Computed properties of Ni3AgPb2Bi (Cm)

Ni3AgPb2Bi was built from Ni3AgSn2Bi (Cm; itself made from Ni3Sn4 by substitution) by replacing Sn by Pb.

How was it computed?
The geometry is from r2SCAN (VASP, 450 eV cutoff) under symmetry constraints. Values from PBEsol (VASP) and the machine-learned potential MACE-MPA-0 follow a separate relaxation.

Computing times, on virtual CPUs of a shared Intel Xeon server
Method | k-points | One run
r2SCAN (VASP) | 9×9×8 | 4.5 min on 16 CPUs
PBEsol (VASP) | 9×9×8 | 2.4 min on 6 CPUs
TPSS (VASP) | 9×9×8 | 12 min on 6 CPUs
MACE-MPA-0 | n/a | under 1 s on 1 CPU
One run is the wall time to compute the 7-atom cell from scratch, at fixed geometry with those k-points, plus any analysis of its bands, orbitals and charges, which differs between methods.

The properties listed below are for a state with no moment on Ni. The density of states is a broadened average over interpolated bands, and can be 20% or more from the value at the Fermi level itself.

Where are the atoms?
{"space_group": "Cm (No. 8)", "abc_angstrom": [12.406, 4.284, 5.26], "angles": [90, 108.73, 90], "sites": [["Ni", "2a", 0.9965, 0, 0.9789], ["Ni", "2a", 0.7877, 0, 0.6777], ["Ni", "2a", 0.2096, 0, 0.3388], ["Ag", "2a", 0.4234, 0, 0.6745], ["Pb", "2a", 0.8418, 0, 0.2345], ["Pb", "2a", 0.1731, 0, 0.8112], ["Bi", "2a", 0.568, 0, 0.2845]]}

What does the calculation predict?
Formation energy (eV/atom): r2SCAN gives 0.145, PBEsol gives 0.103, MACE-MPA-0 gives 0.124
Volume per atom (Å³): r2SCAN gives 18.91, PBEsol gives 18.43, MACE-MPA-0 gives 19.56
Bulk modulus (GPa): MACE-MPA-0 gives 74
Density of states at E_F (states/eV per atom): r2SCAN gives 0.57, PBEsol gives 0.59

It has no band gap in r2SCAN, and the states at the Fermi level are mainly Ni d.

What is known of its stability?
At 0 K, MACE-MPA-0 finds no imaginary vibration in a supercell of 56 atoms. In r2SCAN it is unstable against its elements.